Relaxed structures: Y2Rh2Zn

Films of Y2Rh2Zn were cut with (010) or (100) faces. Each has the bulk's composition, and bare surfaces. Indices refer to the conventional cell of the ordered crystal (Immm). The in-plane lattice was held at the bulk's, and all atoms relaxed.

The (100) surface of Y2Rh2Zn (Immm), 10.2 Å film, relaxed in r2SCAN:
25
Lattice="5.8652 0 0 0 8.2107 0 0 0 21.1886" pbc="T T F"
Zn 0 0 6.47
Y 2.933 1.853 6.521
Y 2.933 6.358 6.521
Rh 1.342 4.105 6.705
Rh 4.523 4.105 6.705
Rh 1.554 0 8.433
Rh 4.311 0 8.433
Y 0 2.432 8.543
Y 0 5.779 8.543
Zn 2.933 4.105 8.621
Zn 0 0 10.594
Y 2.933 1.641 10.594
Rh 1.348 4.105 10.594
Rh 4.517 4.105 10.594
Y 2.933 6.57 10.594
Y 0 2.432 12.646
Zn 2.933 4.105 12.568
Y 0 5.779 12.646
Rh 1.554 0 12.755
Rh 4.311 0 12.755
Rh 1.342 4.105 14.484
Rh 4.523 4.105 14.484
Zn 0 0 14.719
Y 2.933 1.853 14.667
Y 2.933 6.358 14.667

The (100) surface of Y2Rh2Zn (Immm), 10.2 Å film, relaxed in PBEsol:
25
Lattice="5.7811 0 0 0 8.1471 0 0 0 21.1886" pbc="T T F"
Zn 0 0 6.474
Y 2.891 1.832 6.54
Y 2.891 6.315 6.54
Rh 1.327 4.074 6.706
Rh 4.454 4.074 6.706
Rh 1.538 0 8.449
Rh 4.243 0 8.449
Y 0 2.411 8.552
Zn 2.891 4.074 8.626
Y 0 5.736 8.552
Zn 0 0 10.594
Y 2.891 1.634 10.594
Rh 1.327 4.074 10.594
Rh 4.454 4.074 10.594
Y 2.891 6.513 10.594
Y 0 2.411 12.636
Zn 2.891 4.074 12.562
Y 0 5.736 12.636
Rh 1.538 0 12.74
Rh 4.243 0 12.74
Rh 1.327 4.074 14.482
Rh 4.454 4.074 14.482
Y 2.891 1.832 14.648
Y 2.891 6.315 14.648
Zn 0 0 14.714

The (100) surface of Y2Rh2Zn (Immm), 10.2 Å film, relaxed in r2SCAN+D3(BJ):
25
Lattice="5.8336 0 0 0 8.1559 0 0 0 21.1886" pbc="T T F"
Zn 0 0 6.466
Y 2.917 1.833 6.511
Y 2.917 6.323 6.511
Rh 1.335 4.078 6.7
Rh 4.499 4.078 6.7
Rh 1.544 0 8.44
Rh 4.29 0 8.44
Y 0 2.413 8.547
Y 0 5.742 8.547
Zn 2.917 4.078 8.618
Zn 0 0 10.594
Y 2.917 1.629 10.594
Rh 1.344 4.078 10.594
Rh 4.49 4.078 10.594
Y 2.917 6.527 10.594
Y 0 2.413 12.642
Zn 2.917 4.078 12.57
Y 0 5.742 12.642
Rh 1.544 0 12.748
Rh 4.29 0 12.748
Rh 1.335 4.078 14.488
Rh 4.499 4.078 14.488
Zn 0 0 14.723
Y 2.917 1.833 14.678
Y 2.917 6.323 14.678
